Trigonal Na2SeO from first principles

Na2SeO was built from Na2SO (P31m; itself made from NaS by substitution) by replacing S by Se.

Method
The geometry is from PBE (VASP, 520 eV cutoff) under symmetry constraints. Single-point runs followed with the hybrid HSE06@PBE (GPAW). Values from the machine-learned potential SevenNet-0 follow a separate relaxation.

Computing times, on virtual CPUs of a shared server
Method | k-points | One run
PBE (VASP) | 4×4×5 | not given
HSE06@PBE (GPAW) | 2×2×3 | 65 s on 4 CPUs
SevenNet-0 | n/a | under 1 s on 1 CPU
One run is the wall time to compute the 12-atom cell from scratch, at fixed geometry with those k-points, plus any analysis of its bands, orbitals and charges, which differs between methods.

A machine-learned potential finds that this structure, once disturbed, distorts and gains at least 10 meV per atom. The HSE06@PBE k-mesh misses a band edge, which was reached by a step of 0.59 eV along the PBE bands.

Structure
The crystal is trigonal (P31m). Its primitive cell in POSCAR format:
Na2SeO
1.0
-3.7545 -6.5029 0
7.5089 0 0
0 0 4.9552
O Na Se
3 6 3
Direct
0 0 0.7761
0.3333 0.6667 0.2308
0.6667 0.3333 0.2308
0.2713 0 0.9633
0.7287 0.7287 0.9633
0 0.2713 0.9633
0.5845 0 0.4244
0.4155 0.4155 0.4244
0 0.5845 0.4244
0 0 0.4036
0.3333 0.6667 0.8477
0.6667 0.3333 0.8477

Properties
Method | Band gap (eV) | Formation energy (eV/atom) | Volume per atom (Å³) | Harmonic-mean electron mass (m_e)
PBE | 0.58 | −0.971 | 20.16 | 0.411
HSE06@PBE | 1.78 | n/a | n/a | n/a
SevenNet-0 | n/a | −0.972 | 20.29 | n/a

In PBE the gap is indirect; the valence edge is mainly Se p and O p. Local-orbital PBE+D4 in the program CP2K has no result, as it failed a test of convergence.

Stability
At 0 K, local-orbital PBEsol in the program SIESTA finds it unstable, with imaginary vibration at the zone centre (down to 65i cm⁻¹).